Relaxed structures: Mg2NiCu

In Mg2NiCu, one Cu atom in 8 was replaced by Fe, Ir or Au. All runs used one cell of 32 atoms, in which the atoms and the lattice relaxed.

Fe substituting for Cu in Mg2NiCu (Fm-3m), 1 in 8, spin-polarized, relaxed in r2SCAN (VASP):
{"group": "Fm-3m", "cell": {"a": 12.282}, "sites": [["Cu", "4a", 0, 0, 0], ["Cu", "24d", 0, 0.25, 0.25], ["Fe", "4b", 0, 0, 0.5], ["Mg", "32f", 0.1241, 0.1241, 0.1241], ["Mg", "32f", 0.1279, 0.1279, 0.3721], ["Ni", "8c", 0.25, 0.25, 0.25], ["Ni", "24e", 0, 0, 0.2573]]}

Fe substituting for Cu in Mg2NiCu (Fm-3m), 1 in 8, spin-polarized, relaxed in PBEsol (VASP):
{"group": "Fm-3m", "cell": {"a": 12.246}, "sites": [["Cu", "4a", 0, 0, 0], ["Cu", "24d", 0, 0.25, 0.25], ["Fe", "4b", 0, 0, 0.5], ["Mg", "32f", 0.1248, 0.1248, 0.1248], ["Mg", "32f", 0.1255, 0.1255, 0.3745], ["Ni", "8c", 0.25, 0.25, 0.25], ["Ni", "24e", 0, 0, 0.2521]]}

Ir substituting for Cu in Mg2NiCu (Fm-3m), 1 in 8, relaxed in r2SCAN (VASP):
{"group": "Fm-3m", "cell": {"a": 12.252}, "sites": [["Cu", "4a", 0, 0, 0], ["Cu", "24d", 0, 0.25, 0.25], ["Ir", "4b", 0, 0, 0.5], ["Mg", "32f", 0.1246, 0.1246, 0.3754], ["Mg", "32f", 0.1247, 0.1247, 0.1247], ["Ni", "8c", 0.25, 0.25, 0.25], ["Ni", "24e", 0, 0, 0.2509]]}

Ir substituting for Cu in Mg2NiCu (Fm-3m), 1 in 8, relaxed in PBEsol (VASP):
{"group": "Fm-3m", "cell": {"a": 12.242}, "sites": [["Cu", "4a", 0, 0, 0], ["Cu", "24d", 0, 0.25, 0.25], ["Ir", "4b", 0, 0, 0.5], ["Mg", "32f", 0.1247, 0.1247, 0.1247], ["Mg", "32f", 0.1248, 0.1248, 0.3752], ["Ni", "8c", 0.25, 0.25, 0.25], ["Ni", "24e", 0, 0, 0.2512]]}

Au substituting for Cu in Mg2NiCu (Fm-3m), 1 in 8, relaxed in r2SCAN (VASP):
{"group": "Fm-3m", "cell": {"a": 12.299}, "sites": [["Au", "4b", 0, 0, 0.5], ["Cu", "4a", 0, 0, 0], ["Cu", "24d", 0, 0.25, 0.25], ["Mg", "32f", 0.1247, 0.1247, 0.1247], ["Mg", "32f", 0.1269, 0.1269, 0.3731], ["Ni", "8c", 0.25, 0.25, 0.25], ["Ni", "24e", 0, 0, 0.2499]]}

Au substituting for Cu in Mg2NiCu (Fm-3m), 1 in 8, relaxed in PBEsol (VASP):
{"group": "Fm-3m", "cell": {"a": 12.288}, "sites": [["Au", "4b", 0, 0, 0.5], ["Cu", "4a", 0, 0, 0], ["Cu", "24d", 0, 0.25, 0.25], ["Mg", "32f", 0.1246, 0.1246, 0.1246], ["Mg", "32f", 0.1269, 0.1269, 0.3731], ["Ni", "8c", 0.25, 0.25, 0.25], ["Ni", "24e", 0, 0, 0.2502]]}
